Relaxed structures: ZnTiO3

One point defect at a time was put into ZnTiO3: O vacancy (4-fold site); O vacancy (2-fold site); Zn vacancy. The perfect cell has 30 atoms. Its lattice was held, and the atoms relaxed.

ZnTiO3 (P-1), relaxed in HSE06:
{"group": "P-1", "cell": {"a": 5.483, "b": 5.483, "c": 5.783, "alpha": 64.93, "beta": 68.11, "gamma": 70.38}, "sites": [["O", "2i", 0.1547, 0.3964, 0.1462], ["O", "2i", 0.2281, 0.9561, 0.0382], ["O", "2i", 0.3354, 0.8099, 0.6143], ["Ti", "2i", 0.0889, 0.7508, 0.9182], ["Zn", "2i", 0.4202, 0.0545, 0.255]]}

ZnTiO3 (P-1), relaxed in PBEsol:
{"group": "P-1", "cell": {"a": 5.442, "b": 5.479, "c": 5.73, "alpha": 65.36, "beta": 68.04, "gamma": 70.51}, "sites": [["O", "2i", 0.157, 0.3959, 0.1471], ["O", "2i", 0.2288, 0.9545, 0.0412], ["O", "2i", 0.3424, 0.8046, 0.6092], ["Ti", "2i", 0.0915, 0.7493, 0.9175], ["Zn", "2i", 0.4199, 0.0553, 0.2545]]}

A neutral O vacancy (4-fold site) in ZnTiO3 (P-1), 30-atom cell, relaxed in HSE06:
29
Lattice="-3.6355 5.1692 -0.0327 4.8912 3.7206 -5.0489 -4.288 -6.5979 -5.0238" pbc="T T T"
Zn -3.117 -0.166 -8.86
O -1.758 1.197 -8.151
O 1.413 -0.612 -7.141
O -3.744 -0.39 -7.038
Zn -4.011 -3.941 -6.274
Zn -2.256 1.191 -6.298
Zn 0.134 6.608 -6.063
O 2.068 2.697 -5.784
O -5.247 -2.473 -5.727
O -3.467 2.594 -5.625
Ti -2.028 4.037 -5.557
Ti 3.34 4.123 -5.576
Ti -3.784 -1.115 -5.469
O -0.88 2.435 -5.305
O -4.073 -5.559 -5.099
O -2.701 -2.707 -5.15
O -0.378 4.884 -5.099
O -2.187 -0.226 -4.848
Ti 0.759 3.381 -4.691
Ti -6.442 -1.676 -4.628
Ti -1.012 -1.758 -4.515
O 2.139 4.768 -4.369
O -5.111 -0.367 -4.35
O 0.347 -0.414 -4.324
Zn -0.727 1.136 -3.742
Zn -6.011 1.213 -3.579
O 0.692 2.579 -3.11
O -4.756 2.634 -2.942
O -1.592 1.229 -2.04

A neutral O vacancy (4-fold site) in ZnTiO3 (P-1), 30-atom cell, relaxed in PBEsol:
29
Lattice="-3.6444 5.1428 -0.0024 4.9045 3.6728 -5.0318 -4.2426 -6.5539 -4.9814" pbc="T T T"
Zn -3.059 -0.166 -8.8
O -1.694 1.155 -8.057
O 1.425 -0.631 -7.136
O -3.717 -0.391 -7.003
Zn -3.982 -3.918 -6.22
Zn -2.243 1.168 -6.236
Zn 0.148 6.572 -5.974
O 2.09 2.647 -5.767
O -5.216 -2.472 -5.667
O -3.446 2.548 -5.551
Ti 3.348 4.088 -5.563
Ti -2.013 4.003 -5.505
Ti -3.751 -1.109 -5.417
O -0.856 2.398 -5.276
O -4.031 -5.522 -5.056
O -2.663 -2.707 -5.111
O -0.366 4.85 -5.046
O -2.162 -0.223 -4.78
Ti 0.778 3.338 -4.66
Ti -6.399 -1.659 -4.558
Ti -0.979 -1.764 -4.469
O 0.375 -0.407 -4.301
O -5.069 -0.346 -4.29
O 2.154 4.735 -4.346
Zn -0.706 1.118 -3.71
Zn -5.982 1.21 -3.516
O 0.732 2.535 -3.069
O -4.726 2.611 -2.849
O -1.606 1.269 -2.046

A neutral O vacancy (4-fold site) in ZnTiO3 (P-1), 30-atom cell, relaxed in r2SCAN:
29
Lattice="-3.6381 5.1367 -0.0062 4.9333 3.6986 -5.0345 -4.2706 -6.5675 -4.9634" pbc="T T T"
Zn -3.061 -0.169 -8.784
O -1.678 1.146 -8.062
O 1.412 -0.596 -7.119
O -3.721 -0.373 -6.982
Zn -3.985 -3.924 -6.205
Zn -2.226 1.17 -6.236
Zn 0.178 6.586 -5.983
O 2.11 2.667 -5.78
O -5.228 -2.472 -5.676
O -3.441 2.552 -5.562
Ti 3.377 4.112 -5.556
Ti -2.003 4.016 -5.499
Ti -3.762 -1.106 -5.403
O -0.847 2.405 -5.275
O -2.677 -2.709 -5.1
O -0.345 4.861 -5.052
O -4.056 -5.524 -5.03
O -2.159 -0.221 -4.773
Ti 0.798 3.343 -4.665
Ti -6.417 -1.681 -4.554
Ti -0.979 -1.768 -4.462
O -5.086 -0.362 -4.267
O 0.381 -0.411 -4.27
O 2.18 4.739 -4.325
Zn -0.713 1.121 -3.703
Zn -6.01 1.196 -3.503
O 0.74 2.527 -3.079
O -4.732 2.585 -2.854
O -1.61 1.271 -2.032

A neutral Zn vacancy in ZnTiO3 (P-1), 30-atom cell, spin-polarized, relaxed in HSE06:
29
Lattice="-3.6355 5.1692 -0.0327 4.8912 3.7206 -5.0489 -4.288 -6.5979 -5.0238" pbc="T T T"
Zn -2.95 -0.249 -8.842
O -1.601 1.223 -8.216
O -3.808 -0.085 -7.127
O -1.725 4.907 -6.802
Zn -2.286 1.299 -6.432
Zn -0.346 6.36 -6.307
Zn -3.985 -3.904 -6.121
O -3.438 2.884 -5.999
O -5.26 -2.347 -5.899
Ti -3.88 -1.008 -5.632
O 1.987 2.547 -5.61
O -2.685 -2.578 -5.407
Ti 3.453 3.969 -5.45
O 0.982 7.585 -5.338
Ti -2.009 3.974 -5.234
O -0.973 2.422 -5.055
O -2.097 -0.173 -5.044
O -4.126 -5.418 -4.944
Ti -1.168 -1.773 -4.858
O -0.348 4.89 -4.921
Ti -6.434 -1.568 -4.676
O -5.057 -0.343 -4.464
Ti 0.811 3.311 -4.514
O 2.169 4.645 -4.234
O 0.336 -0.609 -4.069
Zn -0.736 1.007 -3.621
O -4.68 2.673 -3.133
O 0.665 2.452 -2.977
O -1.632 0.921 -1.963

A neutral Zn vacancy in ZnTiO3 (P-1), 30-atom cell, spin-polarized, relaxed in PBEsol:
29
Lattice="-3.6444 5.1428 -0.0024 4.9045 3.6728 -5.0318 -4.2426 -6.5539 -4.9814" pbc="T T T"
O -1.657 1.067 -8.149
O -3.797 -0.105 -6.995
O 1.796 -0.148 -6.817
Zn -2.241 1.258 -6.341
Zn -0.404 6.212 -6.323
Zn -3.86 -3.871 -6.061
O -5.193 -2.379 -5.821
O -3.354 2.765 -5.775
O 2.023 2.512 -5.643
Ti -3.801 -1.02 -5.473
Ti 3.452 3.917 -5.478
O -2.601 -2.53 -5.376
Ti -1.974 4.069 -5.324
O 0.935 7.446 -5.315
O -0.856 2.444 -5.169
O -4.034 -5.439 -4.991
O -2.096 -0.126 -4.851
O -0.267 4.908 -4.761
Ti -1.052 -1.78 -4.633
Ti -6.38 -1.624 -4.62
Ti 0.821 3.26 -4.523
O -5.031 -0.442 -4.264
O 0.387 -0.39 -4.208
O 2.225 4.583 -4.223
Zn 1.197 6.204 -3.768
Zn -0.807 1.071 -3.657
O 0.645 2.394 -2.958
O -4.588 2.723 -3.005
O -1.668 0.988 -1.998

A neutral Zn vacancy in ZnTiO3 (P-1), 30-atom cell, spin-polarized, relaxed in r2SCAN:
29
Lattice="-3.6381 5.1367 -0.0062 4.9333 3.6986 -5.0345 -4.2706 -6.5675 -4.9634" pbc="T T T"
Zn -2.96 -0.293 -8.754
O -1.568 1.137 -8.143
O -3.806 -0.061 -7.045
O 1.893 -0.163 -6.732
Zn -2.24 1.293 -6.366
Zn -0.326 6.268 -6.268
Zn -3.947 -3.901 -6.043
O -3.389 2.854 -5.923
O -5.225 -2.361 -5.846
O 2.03 2.516 -5.602
Ti -3.848 -1.001 -5.549
O -2.645 -2.579 -5.356
Ti 3.481 3.944 -5.444
O 1.002 7.494 -5.344
Ti -1.965 4.009 -5.211
O -0.91 2.43 -5.062
O -2.072 -0.158 -4.961
O -4.103 -5.415 -4.885
Ti -1.114 -1.775 -4.786
O -0.281 4.915 -4.782
Ti -6.408 -1.601 -4.612
Ti 0.856 3.268 -4.472
O -5.04 -0.367 -4.357
O 2.228 4.603 -4.185
O 0.371 -0.565 -4.035
Zn -0.746 1.014 -3.604
O -4.637 2.64 -3.053
O 0.708 2.385 -2.938
O -1.665 0.97 -1.963
